Relaxed structures: CoPt2NiSi4

One point defect at a time was put into CoPt2NiSi4: Si vacancy (site 2 of 4); Co-on-Pt antisite (next to 2 Co, 2 Pt and 6 Si). The perfect cell has 32 atoms. Its lattice was held, and the atoms relaxed.

CoPt2NiSi4 (Pm), relaxed in r2SCAN:
{"group": "Pm", "cell": {"a": 5.315, "b": 3.422, "c": 5.854, "beta": 90.17}, "sites": [["Co", "1b", 0.997, 0.5, 0.2008], ["Ni", "1b", 0.4953, 0.5, 0.2994], ["Pt", "1a", 0.4975, 0, 0.6822], ["Pt", "1a", 0.9984, 0, 0.8164], ["Si", "1a", 0.1737, 0, 0.3974], ["Si", "1a", 0.6906, 0, 0.1065], ["Si", "1b", 0.3203, 0.5, 0.9412], ["Si", "1b", 0.8272, 0.5, 0.5561]]}

A neutral Si vacancy (site 2 of 4) in CoPt2NiSi4 (Pm), 32-atom cell, relaxed in r2SCAN:
31
Lattice="-5.3062 0 -5.8456 5.3237 0 -5.8618 5.315 -6.8448 -0.0081" pbc="T T T"
Ni 2.634 -5.13 -9.965
Ni 2.682 -1.778 -9.958
Si 0.937 -3.368 -9.383
Si 4.465 -5.219 -8.496
Si -0.85 -1.626 -8.487
Pt 2.664 -3.432 -7.69
Pt -2.659 0 -7.681
Pt 2.662 0 -7.648
Pt 5.323 -3.456 -6.985
Pt 0.008 -3.389 -6.977
Pt -0.025 0 -6.916
Si 7.007 -5.16 -6.233
Si 1.703 -5.139 -6.164
Si -3.612 -1.706 -6.156
Si 1.692 -1.685 -6.225
Si 3.705 -3.413 -5.254
Si -1.61 -3.432 -5.246
Si -1.672 0 -5.176
Si 3.686 0 -5.24
Co -0.107 -5.106 -4.732
Co 5.329 -5.116 -4.667
Co 0.014 -1.728 -4.658
Co 5.208 -1.739 -4.741
Ni 2.673 -5.067 -4.104
Ni 2.625 -1.715 -4.111
Si 0.928 -3.477 -3.53
Si 0.924 0 -3.503
Si 4.398 -5.136 -2.594
Si -0.917 -1.709 -2.586
Pt 2.656 -3.413 -1.836
Pt 0.016 0 -1.067

A neutral Si vacancy (site 2 of 4) in CoPt2NiSi4 (Pm), 32-atom cell, relaxed in PBEsol:
31
Lattice="-5.3007 0 -5.8242 5.3147 0 -5.837 5.3077 -6.8132 -0.0064" pbc="T T T"
Ni 2.618 -5.105 -9.909
Ni 2.653 -1.76 -9.9
Si 0.937 -3.354 -9.362
Si 4.459 -5.196 -8.459
Si -0.849 -1.617 -8.452
Pt 2.665 -3.424 -7.666
Pt -2.651 0 -7.656
Pt 2.658 0 -7.641
Pt 5.318 -3.438 -6.951
Pt 0.011 -3.375 -6.945
Pt -0.019 0 -6.882
Si 7.003 -5.132 -6.209
Si 1.695 -1.681 -6.203
Si 1.7 -5.115 -6.14
Si -3.607 -1.698 -6.133
Si -1.606 -3.411 -5.207
Si 3.702 -3.402 -5.214
Si 3.669 0 -5.218
Si -1.664 0 -5.141
Co -0.107 -5.102 -4.72
Co 5.31 -5.096 -4.661
Co 0.002 -1.717 -4.655
Co 5.2 -1.711 -4.726
Ni 2.646 -5.053 -4.069
Ni 2.611 -1.709 -4.079
Si 0.93 -3.459 -3.531
Si 0.93 0 -3.502
Si 4.388 -5.112 -2.582
Si -0.92 -1.701 -2.576
Pt 2.658 -3.39 -1.836
Pt 0.019 0 -1.065

A neutral Co-on-Pt antisite (next to 2 Co, 2 Pt and 6 Si) in CoPt2NiSi4 (Pm), 32-atom cell, relaxed in r2SCAN:
32
Lattice="-5.3062 0 -5.8456 5.3237 0 -5.8618 5.315 -6.8448 -0.0081" pbc="T T T"
Ni 2.656 -5.171 -9.969
Ni 2.655 -1.706 -9.954
Si 0.943 -3.425 -9.383
Si 0.95 0 -9.382
Si 4.407 -5.129 -8.461
Si -0.908 -1.716 -8.453
Pt 2.651 -3.437 -7.702
Pt -2.684 0 -7.684
Pt 2.701 0 -7.685
Pt -0.006 -3.442 -6.933
Pt 5.309 -3.403 -6.942
Pt 0.011 0 -6.944
Si 1.65 -5.188 -6.225
Si 7.023 -5.126 -6.207
Si -3.665 -1.657 -6.217
Si 1.708 -1.719 -6.199
Si 3.766 0 -5.351
Si -1.65 -3.42 -5.229
Si 3.665 -3.424 -5.237
Si -1.631 0 -5.236
Co -0.013 -5.143 -4.69
Co 5.305 -5.138 -4.683
Co -0.01 -1.707 -4.675
Co 5.302 -1.702 -4.698
Ni 2.646 -5.139 -4.1
Ni 2.648 -1.674 -4.115
Si 0.934 -3.42 -3.53
Si 0.866 0 -3.432
Si 4.432 -5.2 -2.557
Si -0.882 -1.645 -2.549
Pt 2.642 -3.408 -1.848
Co 0.011 0 -1.13

A neutral Co-on-Pt antisite (next to 2 Co, 2 Pt and 6 Si) in CoPt2NiSi4 (Pm), 32-atom cell, relaxed in PBEsol:
32
Lattice="-5.3007 0 -5.8242 5.3147 0 -5.837 5.3077 -6.8132 -0.0064" pbc="T T T"
Ni 2.636 -5.153 -9.915
Ni 2.635 -1.698 -9.898
Si 0.948 -3.41 -9.361
Si 0.951 0 -9.358
Si 4.398 -5.106 -8.425
Si -0.91 -1.707 -8.418
Pt 2.652 -3.423 -7.675
Pt -2.67 0 -7.664
Pt 2.699 0 -7.663
Pt -0.002 -3.424 -6.902
Pt 5.305 -3.389 -6.909
Pt 0.016 0 -6.913
Si 1.646 -5.169 -6.203
Si 7.013 -5.102 -6.182
Si 1.705 -1.711 -6.176
Si -3.662 -1.644 -6.196
Si 3.759 0 -5.324
Si -1.648 -3.404 -5.193
Si 3.66 -3.409 -5.2
Si -1.63 0 -5.204
Co -0.025 -5.119 -4.682
Co 5.285 -5.115 -4.672
Co -0.022 -1.698 -4.666
Co 5.283 -1.695 -4.688
Ni 2.628 -5.115 -4.067
Ni 2.629 -1.66 -4.084
Si 0.941 -3.403 -3.53
Si 0.875 0 -3.434
Si 4.424 -5.173 -2.54
Si -0.884 -1.64 -2.534
Pt 2.645 -3.391 -1.845
Co 0.019 0 -1.122
